PdPtAg7 (P-6)

PdPtAg7 was derived from Pd2Ag7 (P-62m) by replacing 50% of the Pd by Pt in an ordered pattern.

Method
r2SCAN: meta-GGA DFT (VASP), gave the structure
PBEsol: plane-wave DFT (GPAW), relaxed for itself
PET-OMAD-S: machine-learned potential, relaxed for itself
LDA: plane-wave DFT (VASP), at the r2SCAN geometry

Computing times, on virtual CPUs of a shared AMD EPYC server
Method | k-points | One run
r2SCAN (VASP) | 5×5×11 | not given
r2SCAN (GPAW) | 5×5×11 | 1.9 min on 8 CPUs
PBEsol (GPAW) | 5×5×11 | 3.1 min on 2 CPUs
LDA (VASP) | 5×5×11 | not given
LAK (VASP) | 5×5×11 | not given
PET-OMAD-S | n/a | under 1 s on 1 CPU
One run is the wall time to compute the 9-atom cell from scratch, at fixed geometry with those k-points, plus any analysis of its bands, orbitals and charges, which differs between methods.

The density of states is a broadened average over interpolated bands, and can be 20% or more from the value at the Fermi level itself. A review of the runs doubts the formation energy from LDA (VASP) and LAK (VASP), as the result may owe much to the strain of another method's geometry.

Structure
The crystal is hexagonal (P-6). Its primitive cell in extended XYZ format, in Å:
9
Lattice="7.8792 0 0 -3.9396 6.8235 0 0 0 2.8353" pbc="T T T"
Pt 3.94 2.275 0
Pd 0 4.549 0
Ag 0 0 1.418
Ag -2.712 4.728 0
Ag 1.511 6.809 0
Ag 1.201 2.11 0
Ag 6.449 2.47 1.418
Ag 2.854 0.004 1.418
Ag 2.516 4.35 1.418

Properties
Method | Formation energy (eV/atom) | Volume per atom (Å³) | Bulk modulus (GPa) | Density of states within 0.4 eV of E_F (states/eV per atom)
r2SCAN | 0.001 | 16.94 | n/a | 0.31
PBEsol | 0.028 | 16.33 | n/a | 0.35
PET-OMAD-S | 0.040 | 16.31 | 132 | n/a
LDA | n/a | n/a | n/a | 0.36

It has no band gap in r2SCAN.

Stability
At 0 K, PET-OMAD-S finds a vibration that is very soft or unstable.